Relaxed structures: Ga4TeSe3

In strained Ga4TeSe3, one Se atom in 12 (site 1 of 3) was replaced by As, Br or I. All runs used one cell of 32 atoms, in which the atoms and the lattice normal to the strained plane relaxed.

Ga4TeSe3 (P3m1), under +2.4% of biaxial strain in the (0001) plane, relaxed in PBE+D3(BJ):
{"group": "P3m1", "cell": {"a": 3.949, "c": 15.639}, "sites": [["Ga", "1a", 0, 0, 0.43], ["Ga", "1a", 0, 0, 0.5862], ["Ga", "1b", "1/3", "2/3", 0.0742], ["Ga", "1b", "1/3", "2/3", 0.9173], ["Se", "1a", 0, 0, 0.1437], ["Se", "1a", 0, 0, 0.8478], ["Se", "1c", "2/3", "1/3", 0.6557], ["Te", "1c", "2/3", "1/3", 0.345]]}

As substituting for Se (site 1 of 3) in Ga4TeSe3 (P3m1), under +2.4% of biaxial strain in the (0001) plane, 1 in 12, spin-polarized, relaxed in PBE+D3(BJ):
{"group": "P3m1", "cell": {"a": 7.899, "c": 15.465}, "sites": [["As", "1a", 0, 0, 0.1611], ["Ga", "1a", 0, 0, 0.4129], ["Ga", "1a", 0, 0, 0.571], ["Ga", "1c", "2/3", "1/3", 0.0831], ["Ga", "1c", "2/3", "1/3", 0.9241], ["Ga", "3d", 0.1587, 0.3174, 0.0867], ["Ga", "3d", 0.1663, 0.3327, 0.927], ["Ga", "3d", 0.5003, 0.0005, 0.5704], ["Ga", "3d", 0.5003, 0.0006, 0.4122], ["Se", "1a", 0, 0, 0.8542], ["Se", "1b", "1/3", "2/3", 0.3425], ["Se", "3d", 0.0009, 0.5005, 0.8546], ["Se", "3d", 0.0012, 0.5006, 0.1488], ["Se", "3d", 0.3323, 0.1662, 0.3421], ["Te", "1b", "1/3", "2/3", 0.6558], ["Te", "3d", 0.3337, 0.1668, 0.6565]]}

Br substituting for Se (site 1 of 3) in Ga4TeSe3 (P3m1), under +2.4% of biaxial strain in the (0001) plane, 1 in 12, spin-polarized, relaxed in PBE+D3(BJ):
{"group": "P3m1", "cell": {"a": 7.899, "c": 15.748}, "sites": [["Br", "1a", 0, 0, 0.1344], ["Ga", "1a", 0, 0, 0.416], ["Ga", "1a", 0, 0, 0.5708], ["Ga", "1c", "2/3", "1/3", 0.083], ["Ga", "1c", "2/3", "1/3", 0.9262], ["Ga", "3d", 0.1705, 0.341, 0.9239], ["Ga", "3d", 0.1912, 0.3825, 0.0775], ["Ga", "3d", 0.5003, 0.0007, 0.416], ["Ga", "3d", 0.5004, 0.0009, 0.5711], ["Se", "1a", 0, 0, 0.8617], ["Se", "1b", "1/3", "2/3", 0.347], ["Se", "3d", 0.3329, 0.1664, 0.3463], ["Se", "3d", 0.5014, 0.0029, 0.8546], ["Se", "3d", 0.5018, 0.0036, 0.1566], ["Te", "1b", "1/3", "2/3", 0.6551], ["Te", "3d", 0.3327, 0.1664, 0.6559]]}

I substituting for Se (site 1 of 3) in Ga4TeSe3 (P3m1), under +2.4% of biaxial strain in the (0001) plane, 1 in 12, relaxed in PBE+D3(BJ):
{"group": "P3m1", "cell": {"a": 7.899, "c": 15.873}, "sites": [["Ga", "1a", 0, 0, 0.4176], ["Ga", "1a", 0, 0, 0.5712], ["Ga", "1c", "2/3", "1/3", 0.0803], ["Ga", "1c", "2/3", "1/3", 0.925], ["Ga", "3d", 0.0008, 0.5004, 0.5712], ["Ga", "3d", 0.0015, 0.5007, 0.4169], ["Ga", "3d", 0.1696, 0.3391, 0.9219], ["Ga", "3d", 0.1864, 0.3728, 0.0761], ["I", "1a", 0, 0, 0.1531], ["Se", "1a", 0, 0, 0.8588], ["Se", "1b", "1/3", "2/3", 0.3467], ["Se", "3d", 0.3327, 0.1664, 0.3483], ["Se", "3d", 0.5021, 0.0042, 0.8539], ["Se", "3d", 0.5021, 0.0043, 0.1535], ["Te", "1b", "1/3", "2/3", 0.6561], ["Te", "3d", 0.333, 0.1665, 0.6551]]}
